Crystal record: TaNb2Au6Ga3 (Cmmm)

This crystal was built from NbAu2Ga (P4/mmm) by replacing 33.3% of the Nb by Ta in an ordered pattern.

Our DFT code relaxed the cell in r2SCAN, with our DFT code's soft PAW datasets, plane waves to 500 eV, Gaussian smearing of 0.1 eV. A copy was also relaxed with the hybrid HSE06 (our DFT code), PBEsol (our DFT code) and the machine-learned potential MACE-MPA-0.

Computing times, on virtual CPUs of a shared AMD EPYC server
Method | k-points | One run
r2SCAN (our DFT code) | 7×7×4 | 87 s on 1 CPU
PBEsol (our DFT code) | 7×7×4 | 51 s on 1 CPU
TM (VASP) | 7×7×4 | not given
r2SCAN+SOC (our DFT code) | 7×7×4 | 84 s on 4 CPUs
HSE03 (our DFT code) | 7×7×4 | 59 s on 8 CPUs
HSE06 (our DFT code) | 7×7×4 | 60 s on 8 CPUs
MACE-MPA-0 | n/a | under 1 s on 1 CPU
One run is the wall time to compute the 12-atom cell from scratch, at fixed geometry with those k-points, plus any analysis of its bands, orbitals and charges, which differs between methods.

HSE06 tends to make a metal's bands too wide and its moments too large, so a GGA is often nearer to measurement. The density of states is a broadened average over interpolated bands, and can be 20% or more from the value at the Fermi level itself.

Formation energy (eV/atom): r2SCAN gives −0.096, HSE06 gives −0.109, PBEsol gives −0.145, MACE-MPA-0 gives −0.127
Volume per atom (Å³): r2SCAN gives 17.09, HSE06 gives 17.04, PBEsol gives 16.76, MACE-MPA-0 gives 17.20
Bulk modulus (GPa): MACE-MPA-0 gives 124
Density of states within 0.4 eV of E_F (states/eV per atom): r2SCAN gives 0.48, HSE06 gives 0.39, PBEsol gives 0.51

It has no band gap in r2SCAN. It has none in HSE03 or HSE06 either.

At 0 K, r2SCAN finds no imaginary vibration at the zone centre, though PBEsol finds almost no stiffness against one strain.

The crystal is orthorhombic (Cmmm). Its primitive cell in extended XYZ format, in Å:
12
Lattice="2.9746 2.9746 0 -5.9409 2.9663 0 0 0 7.7416" pbc="T T T"
Ga 1.487 1.487 3.871
Ga -1.483 4.457 3.871
Ga -1.484 1.484 3.871
Ta 1.487 1.487 0
Nb -1.481 4.456 0
Nb -1.485 1.485 0
Au 0 0 1.964
Au -2.975 2.975 1.977
Au 0.009 2.966 1.977
Au 0 0 5.777
Au -2.975 2.975 5.765
Au 0.009 2.966 5.765